Relaxed structures: TiNbC2

In TiNbC2, every Ti atom was replaced by V, Zr or Hf. Each began in the structure of TiNbC2, and the atoms and the lattice relaxed within its symmetry.

ZrNbC2 (P4/mmm), relaxed in PBE (GPAW):
{"group": "P4/mmm", "cell": {"a": 3.244, "c": 4.573}, "sites": [["C", "1b", 0, 0, 0.5], ["C", "1c", 0.5, 0.5, 0], ["Nb", "1a", 0, 0, 0], ["Zr", "1d", 0.5, 0.5, 0.5]]}

ZrNbC2 (P4/mmm), held on the lattice of TiNbC2, relaxed in PBE (GPAW):
{"group": "P4/mmm", "cell": {"a": 3.122, "c": 4.408}, "sites": [["C", "1b", 0, 0, 0.5], ["C", "1c", 0.5, 0.5, 0], ["Nb", "1a", 0, 0, 0], ["Zr", "1d", 0.5, 0.5, 0.5]]}
